Relaxed structures: Ru2GeSi

A uniaxial stress strained Ru2GeSi along [001]. Positive strain is tensile. The atoms and the rest of the lattice relaxed, so that the only stress is the imposed one.

Ru2GeSi (P21), -0.8% uniaxial strain along [001], relaxed in PBEsol (VASP):
{"group": "P2_1", "cell": {"a": 4.732, "b": 4.777, "c": 4.77, "beta": 90.97}, "sites": [["Ge", "2a", 0.409, 0.8386, 0.8366], ["Ru", "2a", 0.1151, 0.129, 0.1319], ["Ru", "2a", 0.3765, 0.3681, 0.6275], ["Si", "2a", 0.0854, 0.6642, 0.3385]]}

Ru2GeSi (P21), +0.8% uniaxial strain along [001], relaxed in PBEsol (VASP):
{"group": "P2_1", "cell": {"a": 4.741, "b": 4.75, "c": 4.808, "beta": 90.93}, "sites": [["Ge", "2a", 0.1631, 0.1593, 0.5884], ["Ru", "2a", 0.1338, 0.3726, 0.116], ["Ru", "2a", 0.3709, 0.6299, 0.6248], ["Si", "2a", 0.339, 0.8382, 0.0817]]}

Ru2GeSi (P21), +1.6% uniaxial strain along [001], relaxed in PBEsol (VASP):
{"group": "P2_1", "cell": {"a": 4.726, "b": 4.738, "c": 4.846, "beta": 90.91}, "sites": [["Ge", "2a", 0.163, 0.1581, 0.5871], ["Ru", "2a", 0.1348, 0.3735, 0.1164], ["Ru", "2a", 0.3701, 0.6289, 0.6254], ["Si", "2a", 0.3393, 0.8395, 0.0798]]}

Ru2GeSi (P21), +1.6% uniaxial strain along [001], other dimensions held, relaxed in PBEsol (VASP):
{"group": "P2_1", "cell": {"a": 4.755, "b": 4.763, "c": 4.846, "beta": 90.96}, "sites": [["Ge", "2a", 0.1636, 0.159, 0.5872], ["Ru", "2a", 0.1332, 0.3741, 0.1172], ["Ru", "2a", 0.3715, 0.6284, 0.6263], ["Si", "2a", 0.3386, 0.8385, 0.0801]]}
